Relaxed structures: WVS4

Sheets with different numbers of (100) layers were taken from layered WVS4, stacked as in the bulk. Indices refer to the conventional cell of the ordered crystal (Cm). On the hexagonal axes of the simpler crystal in which V and W aren't told apart, (100) is of the type {0001}. Each sheet stands free in vacuum, and its atoms and in-plane lattice relaxed.

A sheet of WVS4 (Cm), 1 layer, relaxed in r2SCAN+D3(BJ) (VASP):
6
Lattice="5.5121 0 0 0 3.1742 0 0 0 16.0552" pbc="T T F"
S 3.639 0 6.53
S 0.951 1.587 6.519
W 5.487 0 8.03
V 2.789 1.587 8.03
S 3.639 0 9.53
S 0.951 1.587 9.542

A sheet of WVS4 (Cm), 1 layer, relaxed in rev-vdW-DF2 (VASP):
6
Lattice="5.5022 0 0 0 3.1685 0 0 0 16.0552" pbc="T T F"
S 3.631 0 6.52
S 0.951 1.584 6.5
W 5.484 0 8.03
V 2.775 1.584 8.03
S 3.631 0 9.54
S 0.951 1.584 9.56

A sheet of WVS4 (Cm), 2 layers, relaxed in r2SCAN+D3(BJ) (VASP):
12
Lattice="5.5082 0 0 0 3.1718 0 0 0 22.0049" pbc="T T F"
S 3.636 0 6.504
S 0.953 1.586 6.489
W 5.486 0 8.004
V 2.785 1.586 8.008
S 3.639 0 9.503
S 0.953 1.586 9.509
S 0.027 0 12.498
S 2.714 1.586 12.51
V 1.862 0 14.002
W 4.561 1.586 14.004
S 0.028 0 15.52
S 2.713 1.586 15.508

A sheet of WVS4 (Cm), 2 layers, relaxed in rev-vdW-DF2 (VASP):
12
Lattice="5.5012 0 0 0 3.1687 0 0 0 22.0049" pbc="T T F"
S 3.629 0 6.512
S 0.952 1.584 6.487
W 5.486 0 8.021
V 2.771 1.584 8.026
S 3.633 0 9.532
S 0.952 1.584 9.545
S 0.029 0 12.461
S 2.712 1.584 12.483
V 1.85 0 13.983
W 4.565 1.584 13.987
S 0.031 0 15.522
S 2.71 1.584 15.5
